Relaxed structures: Ta2WMoP4

The amount of As in Ta2WMoP4 was varied, by putting it in place of one P atom (next to 2 Mo and 4 Ta) in cells of 24, 16 and 8 atoms. In each cell the atoms and the lattice relaxed.

Ta2WMoP4 (Cm), relaxed in PBEsol (VASP):
{"group": "Cm", "cell": {"a": 8.603, "b": 3.246, "c": 8.586, "beta": 97.97}, "sites": [["Mo", "2a", 0.2488, 0, 0.7506], ["P", "2a", 0.0409, 0.5, 0.7945], ["P", "2a", 0.0418, 0, 0.2902], ["P", "2a", 0.2886, 0.5, 0.5446], ["P", "2a", 0.295, 0, 0.0373], ["Ta", "2a", 0.2501, 0.5, 0.2479], ["Ta", "2a", 0.4989, 0, 0.502], ["W", "2a", 0.0026, 0, 0.9995]]}

As substituting for P (next to 2 Mo and 4 Ta) in Ta2WMoP4 (Cm), 8.33% As, relaxed in r2SCAN (VASP):
24
Lattice="4.3344 -4.9261 -0.01 -4.3344 -4.9261 0.01 1.1191 0 -8.5747" pbc="T T T"
W 1.1 -6.57 -8.567
W 5.433 -4.926 -8.582
W 1.1 -3.283 -8.567
P 0.543 -8.216 -6.821
P 0.528 -4.926 -6.808
P 0.543 -1.636 -6.821
Mo -1.308 -6.609 -6.462
Mo -1.308 -3.243 -6.462
Mo 3.02 -4.926 -6.44
P 2.433 -6.571 -4.677
As -1.894 -4.926 -4.664
P 2.433 -3.281 -4.677
Ta 0.537 -8.179 -4.304
Ta 0.612 -4.926 -4.287
Ta 0.537 -1.673 -4.304
P -0.039 -6.56 -2.474
P 4.302 -4.926 -2.503
P -0.039 -3.292 -2.474
Ta 2.445 -6.567 -2.133
Ta -1.887 -4.926 -2.075
Ta 2.445 -3.285 -2.133
P -2.517 -6.577 -0.316
P 1.822 -4.926 -0.325
P -2.517 -3.275 -0.316

As substituting for P (next to 2 Mo and 4 Ta) in Ta2WMoP4 (Cm), 8.33% As, relaxed in PBEsol (VASP):
24
Lattice="4.3164 -4.8815 -0.0307 -4.3164 -4.8815 0.0307 1.1556 0 -8.5346" pbc="T T T"
W 1.135 -6.509 -8.527
W 1.135 -3.254 -8.527
P 0.572 -8.143 -6.782
P 0.556 -4.882 -6.77
P 0.572 -1.62 -6.782
Mo -1.271 -6.549 -6.422
Mo 3.037 -4.882 -6.421
Mo -1.271 -3.214 -6.422
P 2.446 -6.513 -4.666
P 2.446 -3.25 -4.666
As -1.863 -4.882 -4.631
Ta 0.556 -8.105 -4.282
Ta 0.631 -4.882 -4.267
Ta 0.556 -1.658 -4.282
P -0.026 -6.5 -2.462
P 4.296 -4.882 -2.513
P -0.026 -3.263 -2.462
Ta 2.447 -6.508 -2.134
Ta -1.87 -4.882 -2.056
Ta 2.447 -3.255 -2.134
P -2.505 -6.518 -0.304
P 1.816 -4.882 -0.333
P -2.505 -3.245 -0.304
W 4.296 -4.882 -0.03

As substituting for P (next to 2 Mo and 4 Ta) in Ta2WMoP4 (Cm), 12.5% As, relaxed in r2SCAN (VASP):
16
Lattice="-4.3411 1.644 0.0112 0.0012 6.5791 0.0019 1.1218 -3.2918 -8.5869" pbc="T T T"
W 1.108 -0.002 -8.581
W 1.104 3.287 -8.576
P 0.528 -1.641 -6.823
P 0.555 1.636 -6.831
Mo -1.311 0.046 -6.465
Mo -1.307 3.238 -6.473
P -1.908 1.651 -4.669
As -1.899 4.923 -4.676
Ta -3.758 0.033 -4.28
Ta 0.533 1.611 -4.31
P -0.043 0.001 -2.472
P -0.029 3.289 -2.487
Ta -1.896 1.646 -2.125
Ta -1.887 4.932 -2.08
P -2.516 3.284 -0.312
P -2.514 6.584 -0.318

As substituting for P (next to 2 Mo and 4 Ta) in Ta2WMoP4 (Cm), 12.5% As, relaxed in PBEsol (VASP):
16
Lattice="-4.3231 1.629 0.0321 0.0014 6.5197 0.0022 1.1582 -3.2625 -8.547" pbc="T T T"
W 1.144 -0.004 -8.542
W 1.138 3.259 -8.535
P 0.555 -1.626 -6.784
P 0.587 1.62 -6.793
Mo -1.276 0.046 -6.424
Mo -1.269 3.207 -6.433
P -1.878 1.636 -4.637
As -1.869 4.877 -4.645
Ta 0.552 1.598 -4.288
Ta -3.721 0.031 -4.239
P -0.031 0 -2.46
P -0.016 3.259 -2.476
Ta -1.876 1.631 -2.105
Ta -1.868 4.887 -2.061
P -2.503 3.253 -0.299
P -2.503 6.526 -0.306

As substituting for P (next to 2 Mo and 4 Ta) in Ta2WMoP4 (Cm), 25% As, relaxed in r2SCAN (VASP):
8
Lattice="0 -3.3005 0 4.3658 1.6503 -0.0151 -1.1373 0 8.6245" pbc="T T T"
W 4.352 -1.65 -0.008
P 3.785 0 1.75
Mo 1.932 -1.65 2.082
As 1.308 0 3.911
Ta 3.779 0 4.302
P 3.195 -1.65 6.127
Ta 1.328 0 6.52
P 0.701 -1.65 8.29

As substituting for P (next to 2 Mo and 4 Ta) in Ta2WMoP4 (Cm), 25% As, relaxed in PBEsol (VASP):
8
Lattice="0 -3.2704 0 4.3478 1.6352 -0.0367 -1.1753 0 8.5847" pbc="T T T"
W 4.333 -1.635 -0.028
P 3.761 0 1.729
Mo 1.916 -1.635 2.061
As 1.282 0 3.881
Ta 3.741 0 4.262
P 3.151 -1.635 6.078
Ta 1.291 0 6.476
P 0.656 -1.635 8.241
